Relaxed structures: RuCoAl2

The amount of Sn in RuCoAl2 was varied, by putting it in place of one Al atom (next to 2 Co and 6 Ru) in cells of 32 and 8 atoms. In each cell the atoms and the lattice relaxed.

Sn substituting for Al (next to 2 Co and 6 Ru) in RuCoAl2 (R-3m), 6.25% Sn, relaxed in r2SCAN (VASP):
{"group": "R-3m", "cell": {"a": 8.28, "c": 20.309}, "sites": [["Al", "3b", 0, 0, 0.5], ["Al", "6c", 0, 0, 0.2472], ["Al", "9d", 0, 0.5, 0.5], ["Al", "9e", 0, 0.5, 0], ["Al", "18h", 0.0047, 0.5024, 0.2466], ["Co", "6c", 0, 0, 0.1284], ["Co", "18h", 0.0005, 0.5003, 0.8729], ["Ru", "6c", 0, 0, 0.3772], ["Ru", "18h", 0.005, 0.5025, 0.3782], ["Sn", "3a", 0, 0, 0]]}

Sn substituting for Al (next to 2 Co and 6 Ru) in RuCoAl2 (R-3m), 6.25% Sn, relaxed in PBEsol (VASP):
{"group": "R-3m", "cell": {"a": 8.273, "c": 20.261}, "sites": [["Al", "3b", 0, 0, 0.5], ["Al", "6c", 0, 0, 0.2469], ["Al", "9d", 0, 0.5, 0.5], ["Al", "9e", 0, 0.5, 0], ["Al", "18h", 0.0046, 0.5023, 0.2465], ["Co", "6c", 0, 0, 0.1279], ["Co", "18h", 0.0006, 0.5003, 0.8733], ["Ru", "6c", 0, 0, 0.3769], ["Ru", "18h", 0.005, 0.5025, 0.3779], ["Sn", "3a", 0, 0, 0]]}

Sn substituting for Al (next to 2 Co and 6 Ru) in RuCoAl2 (R-3m), 25% Sn, relaxed in r2SCAN (VASP):
8
Lattice="2.102 3.6408 0 4.204 0 0 -2.102 -1.2136 -6.9137" pbc="T T T"
Ru 2.102 1.214 -5.941
Al 0 0 -5.049
Co 4.204 2.427 -4.26
Al 2.102 1.214 -3.457
Co 0 0 -2.654
Al 4.204 2.427 -1.865
Ru 2.102 1.214 -0.973
Sn 0 0 0

Sn substituting for Al (next to 2 Co and 6 Ru) in RuCoAl2 (R-3m), 25% Sn, relaxed in PBEsol (VASP):
8
Lattice="2.0994 3.6363 0 4.1989 0 0 -2.0994 -1.2121 -6.8872" pbc="T T T"
Ru 2.099 1.212 -5.927
Al 0 0 -5.029
Co 4.199 2.424 -4.253
Al 2.099 1.212 -3.444
Co 0 0 -2.634
Al 4.199 2.424 -1.858
Ru 2.099 1.212 -0.96
Sn 0 0 0
